Relaxed structures: VC

Films of VC with (001) faces were cut to different thicknesses. Each has the bulk's composition, and bare surfaces. The in-plane lattice was held at the bulk's, and all atoms relaxed.

The (001) surface of VC (Fm-3m), 6.3 Å film, relaxed in PBE (VASP):
6
Lattice="2.9401 0 0 0 2.9401 0 0 0 17.1684" pbc="T T F"
C 0 0 6.449
V 1.47 1.47 6.64
V 0 0 8.584
C 1.47 1.47 8.584
V 1.47 1.47 10.528
C 0 0 10.719

The (001) surface of VC (Fm-3m), 10.4 Å film, relaxed in PBE (VASP):
10
Lattice="2.9401 0 0 0 2.9401 0 0 0 21.3368" pbc="T T F"
C 0 0 6.455
V 1.47 1.47 6.635
V 0 0 8.615
C 1.47 1.47 8.576
C 0 0 10.668
V 1.47 1.47 10.668
V 0 0 12.722
C 1.47 1.47 12.761
V 1.47 1.47 14.702
C 0 0 14.882

The (001) surface of VC (Fm-3m), 14.6 Å film, relaxed in PBE (VASP):
14
Lattice="2.9401 0 0 0 2.9401 0 0 0 25.5051" pbc="T T F"
C 0 0 6.464
V 1.47 1.47 6.645
V 0 0 8.643
C 1.47 1.47 8.574
C 0 0 10.683
V 1.47 1.47 10.654
V 0 0 12.753
C 1.47 1.47 12.753
C 0 0 14.822
V 1.47 1.47 14.851
V 0 0 16.862
C 1.47 1.47 16.931
V 1.47 1.47 18.86
C 0 0 19.041

The (001) surface of VC (Fm-3m), 18.8 Å film, relaxed in PBE (VASP):
18
Lattice="2.9401 0 0 0 2.9401 0 0 0 29.6735" pbc="T T F"
C 0 0 6.461
V 1.47 1.47 6.642
V 0 0 8.633
C 1.47 1.47 8.576
C 0 0 10.684
V 1.47 1.47 10.656
C 1.47 1.47 12.747
V 0 0 12.784
C 0 0 14.837
V 1.47 1.47 14.837
V 0 0 16.89
C 1.47 1.47 16.927
C 0 0 18.99
V 1.47 1.47 19.018
V 0 0 21.04
C 1.47 1.47 21.097
V 1.47 1.47 23.031
C 0 0 23.212
